Crystal record: MnAl2Sn (P63/mmc)

This crystal was derived from MnAl2Si (P63/mmc) by replacing Si by Sn.

How was it computed?
VASP relaxed the cell in PBEsol, with PBE PAW potentials (Al, Mn_pv, Sn_d), a 500 eV cutoff, Gaussian smearing of 0.1 eV. A copy was also relaxed with the machine-learned potential MACE-MPA-0 and r2SCAN (GPAW).

Computing times, on virtual CPUs of a shared Intel Xeon server
Method | k-points | One run
PBEsol (VASP) | 11×11×5 | not given
r2SCAN-L (VASP) | 11×11×5 | not given
r2SCAN (GPAW) | 11×11×5 | 82 s on 8 CPUs
RPA@r2SCAN (VASP) | n/a | not given
MACE-MPA-0 | n/a | under 1 s on 1 CPU
PBEsol+DMFT (w2dynamics) | 12×12×6 | not given
One run is the wall time to compute the 8-atom cell from scratch, at fixed geometry with those k-points, plus any analysis of its bands, orbitals and charges, which differs between methods. The RPA's time for a cell covers about twenty starts of its program, on the primitive cell and several k-meshes, which count as one run. DMFT's k-points and times are for primitive cells, which can have fewer atoms, and one run covers its bands and all the iterations of its loop.

A machine-learned potential finds that this structure, once disturbed, distorts and gains at least 107 meV per atom. The properties listed below are for a state with no moment on Mn. Bulk MnAl2Sn was computed without spin, since parallel spins gain little or nothing in it. At its relaxed geometry under PBEsol, an antiparallel start keeps its moments and ends about 5 meV per magnetic atom lower, which may be the k-mesh's error, so whether it is magnetic is left open. The formation energy's elemental references include antiferromagnetic fcc Mn. The density of states is a broadened average over interpolated bands, and can be 20% or more from the value at the Fermi level itself.

Where are the atoms?
The crystal is hexagonal (P63/mmc). Its primitive cell in fractional coordinates:
a, b, c = 4.339, 4.339, 7.907 Å; α, β, γ = 90°, 90°, 120°
Al 0.3333 0.6667 0.5683
Al 0.6667 0.3333 0.4317
Al 0.6667 0.3333 0.0683
Al 0.3333 0.6667 0.9317
Sn 0 0 0.25
Sn 0 0 0.75
Mn 0.3333 0.6667 0.25
Mn 0.6667 0.3333 0.75

What does the calculation predict?
Property | Method and value
Formation energy (eV/atom) | PBEsol gives 0.007, MACE-MPA-0 gives 0.024, r2SCAN gives 0.168
Volume per atom (Å³) | PBEsol gives 16.12, MACE-MPA-0 gives 16.80, r2SCAN gives 16.27
Density of states at E_F (states/eV per atom) | PBEsol gives 0.68, r2SCAN gives 0.66

It has no band gap in PBEsol, and the states at the Fermi level are mainly Mn d. Dynamical mean-field theory (PBEsol+DMFT in w2dynamics; U = 6 eV and J = 0.76 eV on Mn d) describes the paramagnet at 600 K. Such results depend on U and J. The paramagnet is a Fermi liquid. It has a mass enhancement of 1.5 and no large unscreened d moment.

What is known of its stability?
At 0 K, MACE-MPA-0 finds it unstable against strain. The RPA's numerical error is about 5 meV per atom in a crystal with a clear gap and 15 in one without, or at times three times that, so it doesn't resolve smaller differences. Its formation energies count from magnetic elements whose own energies can be 0.1 to 0.2 eV per atom off. In RPA@r2SCAN (VASP), at the PBEsol geometry and so with some strain energy, this crystal's formation energy from the elements is −0.003 eV/atom.